Relaxed structures: Ag3Cu3Sn2

A uniaxial stress strained Ag3Cu3Sn2 along [001]. Positive strain is tensile. Indices refer to the conventional cell of the ordered crystal (Pm). The atoms and the rest of the lattice relaxed, so that the only stress is the imposed one.

Ag3Cu3Sn2 (Pm), relaxed in PBEsol (VASP):
{"group": "Pm", "cell": {"a": 7.564, "b": 4.485, "c": 7.653, "beta": 96.18}, "sites": [["Ag", "1a", 0.2942, 0, 0.5509], ["Ag", "1a", 0.5536, 0, 0.3029], ["Ag", "1a", 0.7965, 0, 0.0462], ["Ag", "1b", 0.2039, 0.5, 0.9383], ["Ag", "1b", 0.8377, 0.5, 0.8342], ["Ag", "1b", 0.9518, 0.5, 0.2162], ["Cu", "1a", 0.0447, 0, 0.7865], ["Cu", "1a", 0.4057, 0, 0.8975], ["Cu", "1a", 0.9073, 0, 0.421], ["Cu", "1b", 0.3554, 0.5, 0.3578], ["Cu", "1b", 0.461, 0.5, 0.7024], ["Cu", "1b", 0.7037, 0.5, 0.4609], ["Sn", "1a", 0.179, 0, 0.1686], ["Sn", "1a", 0.6668, 0, 0.6678], ["Sn", "1b", 0.076, 0.5, 0.5726], ["Sn", "1b", 0.5627, 0.5, 0.0762]]}

Ag3Cu3Sn2 (Pm), relaxed in r2SCAN+D3(BJ) (VASP):
{"group": "Pm", "cell": {"a": 7.565, "b": 4.49, "c": 7.657, "beta": 96.51}, "sites": [["Ag", "1a", 0.2932, 0, 0.5506], ["Ag", "1a", 0.5526, 0, 0.3018], ["Ag", "1a", 0.7967, 0, 0.0462], ["Ag", "1b", 0.2054, 0.5, 0.9384], ["Ag", "1b", 0.8371, 0.5, 0.8334], ["Ag", "1b", 0.9525, 0.5, 0.2186], ["Cu", "1a", 0.0446, 0, 0.7863], ["Cu", "1a", 0.4095, 0, 0.8988], ["Cu", "1a", 0.9081, 0, 0.4255], ["Cu", "1b", 0.3515, 0.5, 0.3548], ["Cu", "1b", 0.4621, 0.5, 0.7012], ["Cu", "1b", 0.7026, 0.5, 0.4603], ["Sn", "1a", 0.178, 0, 0.1664], ["Sn", "1a", 0.6656, 0, 0.6663], ["Sn", "1b", 0.0768, 0.5, 0.5742], ["Sn", "1b", 0.5636, 0.5, 0.077]]}

Ag3Cu3Sn2 (Pm), -1.6% uniaxial strain along [001], relaxed in PBEsol (VASP):
{"group": "Pm", "cell": {"a": 7.533, "b": 4.505, "c": 7.622, "beta": 96.26}, "sites": [["Ag", "1a", 0.0464, 0, 0.7968], ["Ag", "1a", 0.3004, 0, 0.5507], ["Ag", "1a", 0.5526, 0, 0.295], ["Ag", "1b", 0.215, 0.5, 0.9506], ["Ag", "1b", 0.8327, 0.5, 0.8393], ["Ag", "1b", 0.9405, 0.5, 0.2055], ["Cu", "1a", 0.4216, 0, 0.906], ["Cu", "1a", 0.7872, 0, 0.0451], ["Cu", "1a", 0.9014, 0, 0.4072], ["Cu", "1b", 0.3565, 0.5, 0.3545], ["Cu", "1b", 0.4591, 0.5, 0.7021], ["Cu", "1b", 0.7022, 0.5, 0.4619], ["Sn", "1a", 0.169, 0, 0.1767], ["Sn", "1a", 0.6676, 0, 0.6667], ["Sn", "1b", 0.0756, 0.5, 0.5644], ["Sn", "1b", 0.5723, 0.5, 0.0774]]}

Ag3Cu3Sn2 (Pm), -0.8% uniaxial strain along [001], relaxed in PBEsol (VASP):
{"group": "Pm", "cell": {"a": 7.591, "b": 4.497, "c": 7.594, "beta": 96.24}, "sites": [["Ag", "1a", 0.2944, 0, 0.5518], ["Ag", "1a", 0.5519, 0, 0.3018], ["Ag", "1a", 0.7964, 0, 0.0464], ["Ag", "1b", 0.2049, 0.5, 0.939], ["Ag", "1b", 0.8384, 0.5, 0.8338], ["Ag", "1b", 0.9515, 0.5, 0.2155], ["Cu", "1a", 0.0449, 0, 0.787], ["Cu", "1a", 0.4067, 0, 0.8994], ["Cu", "1a", 0.9066, 0, 0.4209], ["Cu", "1b", 0.3548, 0.5, 0.3575], ["Cu", "1b", 0.4617, 0.5, 0.7023], ["Cu", "1b", 0.7029, 0.5, 0.4598], ["Sn", "1a", 0.1779, 0, 0.1685], ["Sn", "1a", 0.667, 0, 0.6676], ["Sn", "1b", 0.0764, 0.5, 0.5725], ["Sn", "1b", 0.5635, 0.5, 0.0762]]}

Ag3Cu3Sn2 (Pm), +0.8% uniaxial strain along [001], relaxed in PBEsol (VASP):
{"group": "Pm", "cell": {"a": 7.534, "b": 4.475, "c": 7.717, "beta": 96.12}, "sites": [["Ag", "1a", 0.2938, 0, 0.5502], ["Ag", "1a", 0.555, 0, 0.3042], ["Ag", "1a", 0.7963, 0, 0.0462], ["Ag", "1b", 0.2032, 0.5, 0.9371], ["Ag", "1b", 0.8367, 0.5, 0.8351], ["Ag", "1b", 0.9524, 0.5, 0.2171], ["Cu", "1a", 0.0446, 0, 0.7862], ["Cu", "1a", 0.4053, 0, 0.8955], ["Cu", "1a", 0.9083, 0, 0.4208], ["Cu", "1b", 0.3554, 0.5, 0.3582], ["Cu", "1b", 0.4606, 0.5, 0.7021], ["Cu", "1b", 0.7042, 0.5, 0.4618], ["Sn", "1a", 0.1802, 0, 0.1682], ["Sn", "1a", 0.667, 0, 0.6676], ["Sn", "1b", 0.0753, 0.5, 0.573], ["Sn", "1b", 0.5618, 0.5, 0.0768]]}

Ag3Cu3Sn2 (Pm), +1.6% uniaxial strain along [001], relaxed in PBEsol (VASP):
{"group": "Pm", "cell": {"a": 7.505, "b": 4.465, "c": 7.778, "beta": 96.09}, "sites": [["Ag", "1a", 0.2936, 0, 0.5496], ["Ag", "1a", 0.5563, 0, 0.3052], ["Ag", "1a", 0.7962, 0, 0.0461], ["Ag", "1b", 0.2025, 0.5, 0.9361], ["Ag", "1b", 0.8356, 0.5, 0.8357], ["Ag", "1b", 0.9529, 0.5, 0.2179], ["Cu", "1a", 0.0444, 0, 0.7858], ["Cu", "1a", 0.405, 0, 0.894], ["Cu", "1a", 0.9092, 0, 0.4213], ["Cu", "1b", 0.3554, 0.5, 0.3585], ["Cu", "1b", 0.4602, 0.5, 0.7018], ["Cu", "1b", 0.7046, 0.5, 0.4624], ["Sn", "1a", 0.1813, 0, 0.1678], ["Sn", "1a", 0.667, 0, 0.6674], ["Sn", "1b", 0.0748, 0.5, 0.5732], ["Sn", "1b", 0.561, 0.5, 0.0772]]}

Ag3Cu3Sn2 (Pm), +1.6% uniaxial strain along [001], relaxed in r2SCAN+D3(BJ) (VASP):
{"group": "Pm", "cell": {"a": 7.509, "b": 4.468, "c": 7.78, "beta": 96.42}, "sites": [["Ag", "1a", 0.2925, 0, 0.5486], ["Ag", "1a", 0.5557, 0, 0.3039], ["Ag", "1a", 0.7968, 0, 0.0461], ["Ag", "1b", 0.2039, 0.5, 0.9364], ["Ag", "1b", 0.8351, 0.5, 0.8345], ["Ag", "1b", 0.9535, 0.5, 0.2207], ["Cu", "1a", 0.0445, 0, 0.7861], ["Cu", "1a", 0.4086, 0, 0.8951], ["Cu", "1a", 0.9093, 0, 0.4271], ["Cu", "1b", 0.3522, 0.5, 0.3544], ["Cu", "1b", 0.4605, 0.5, 0.7006], ["Cu", "1b", 0.7039, 0.5, 0.4623], ["Sn", "1a", 0.1803, 0, 0.1657], ["Sn", "1a", 0.6653, 0, 0.6661], ["Sn", "1b", 0.0759, 0.5, 0.575], ["Sn", "1b", 0.5619, 0.5, 0.0774]]}

Ag3Cu3Sn2 (Pm), +1.6% uniaxial strain along [001], other dimensions held, relaxed in PBEsol (VASP):
{"group": "Pm", "cell": {"a": 7.564, "b": 4.486, "c": 7.778, "beta": 96.28}, "sites": [["Ag", "1a", 0.2938, 0, 0.5496], ["Ag", "1a", 0.5554, 0, 0.3048], ["Ag", "1a", 0.7959, 0, 0.0466], ["Ag", "1b", 0.2032, 0.5, 0.9359], ["Ag", "1b", 0.837, 0.5, 0.8359], ["Ag", "1b", 0.9525, 0.5, 0.2176], ["Cu", "1a", 0.0445, 0, 0.7853], ["Cu", "1a", 0.4046, 0, 0.8941], ["Cu", "1a", 0.9077, 0, 0.4215], ["Cu", "1b", 0.3566, 0.5, 0.3594], ["Cu", "1b", 0.4606, 0.5, 0.7019], ["Cu", "1b", 0.7046, 0.5, 0.4623], ["Sn", "1a", 0.1803, 0, 0.1675], ["Sn", "1a", 0.6669, 0, 0.6678], ["Sn", "1b", 0.0751, 0.5, 0.5728], ["Sn", "1b", 0.5614, 0.5, 0.0769]]}
